Relaxed structures: CdZnTe2

Films of CdZnTe2 with (11-20) faces were cut to different thicknesses. Each has the bulk's composition, and bare surfaces. The in-plane lattice was held at the bulk's, and all atoms relaxed.

The (11-20) surface of CdZnTe2 (P3m1), 4.4 Å film, relaxed in PBEsol (GPAW):
8
Lattice="7.3024 0 0 0 7.6382 0 0 0 15.2121" pbc="T T F"
Te 1.152 6.427 6.156
Te 4.607 1.221 6.402
Zn 3.482 6.685 7.212
Cd 7.189 0.943 7.309
Cd 7.189 4.762 7.903
Zn 3.482 2.866 8
Te 4.607 5.04 8.81
Te 1.152 2.608 9.056

The (11-20) surface of CdZnTe2 (P3m1), 6.6 Å film, relaxed in PBEsol (GPAW):
12
Lattice="7.3024 0 0 0 7.6382 0 0 0 17.4242" pbc="T T F"
Te 1.088 6.193 6.246
Te 4.499 1.39 6.427
Cd 7.131 0.868 6.945
Zn 3.446 6.775 7.064
Zn 3.795 2.463 8.712
Te 1.118 2.582 8.712
Te 4.594 5.085 8.712
Cd 0.154 5.248 8.712
Zn 3.446 6.775 10.36
Cd 7.131 0.868 10.479
Te 4.499 1.39 10.997
Te 1.088 6.193 11.178

The (11-20) surface of CdZnTe2 (P3m1), 8.8 Å film, relaxed in PBEsol (GPAW):
16
Lattice="7.3024 0 0 0 7.6382 0 0 0 19.6362" pbc="T T F"
Te 1.077 6.248 6.137
Te 4.493 1.35 6.487
Cd 7.112 0.835 7.079
Zn 3.386 6.76 7.12
Cd 0.083 5.183 8.498
Zn 3.753 2.515 8.694
Te 4.561 5.085 8.734
Te 1.092 2.577 8.792
Te 1.092 6.396 10.844
Te 4.561 1.266 10.902
Zn 3.753 6.334 10.942
Cd 0.083 1.364 11.138
Zn 3.386 2.941 12.516
Cd 7.112 4.654 12.557
Te 4.493 5.169 13.15
Te 1.077 2.429 13.499
